Crystal record: Ca3Zn3Hg (Imm2)

Ca3Zn3Hg was built from Ca3Zn4 (Immm) by replacing 25% of the Zn by Cd in an ordered pattern, then replacing Cd by Hg.

r2SCAN: meta-GGA DFT (our DFT code), gave the structure
HSE06: hybrid DFT (our DFT code), relaxed for itself
PBEsol: plane-wave DFT (our DFT code), relaxed for itself
PET-OMAD-S: machine-learned potential, relaxed for itself

Computing times, on virtual CPUs of a shared AMD EPYC server
Method | k-points | One run
r2SCAN (our DFT code) | 9×9×9 | 3 min on 1 CPU
r2SCAN (VASP) | 9×9×9 | not given
PBEsol (our DFT code) | 9×9×9 | 1.7 min on 1 CPU
r2SCAN+SOC (our DFT code) | 9×9×9 | 5 min on 2 CPUs
HSE06 (our DFT code) | 7×7×7 | 1.7 min on 8 CPUs
HISS (our DFT code) | 7×7×7 | 1.8 min on 8 CPUs
PET-OMAD-S | n/a | under 1 s on 1 CPU
One run is the wall time to compute the 7-atom cell from scratch, at fixed geometry with those k-points, plus any analysis of its bands, orbitals and charges, which differs between methods.

HSE06 tends to make a metal's bands too wide and its moments too large, so a GGA is often nearer to measurement. The density of states is a broadened average over interpolated bands, and can be 20% or more from the value at the Fermi level itself.

The crystal is orthorhombic (Imm2). Its primitive cell in extended XYZ format, in Å:
7
Lattice="-3.9603 0 0 0 4.4844 0 1.9802 -2.2422 -9.881" pbc="T T T"
Ca -1.98 2.242 -9.821
Ca 0 2.242 -3.756
Ca -1.98 0 -6.173
Hg -1.98 2.242 -1.269
Zn 0 0 -8.485
Zn 0 2.242 -7.215
Zn -1.98 0 -2.805

Property | Method and value
Formation energy (eV/atom) | r2SCAN gives −0.321, HSE06 gives −0.286, PBEsol gives −0.301, PET-OMAD-S gives −0.304
Volume per atom (Å³) | r2SCAN gives 25.07, HSE06 gives 26.11, PBEsol gives 24.25, PET-OMAD-S gives 24.14
Bulk modulus (GPa) | PET-OMAD-S gives 36
Density of states at E_F (states/eV per atom) | r2SCAN gives 0.69, HSE06 gives 0.59, PBEsol gives 0.73

It has no band gap in r2SCAN, and the states at the Fermi level are mainly Zn p and Ca d. It has none in HSE06 or HISS either.

At 0 K, PET-OMAD-S finds it unstable, with imaginary vibration in a supercell of 28 atoms (down to 41i cm⁻¹).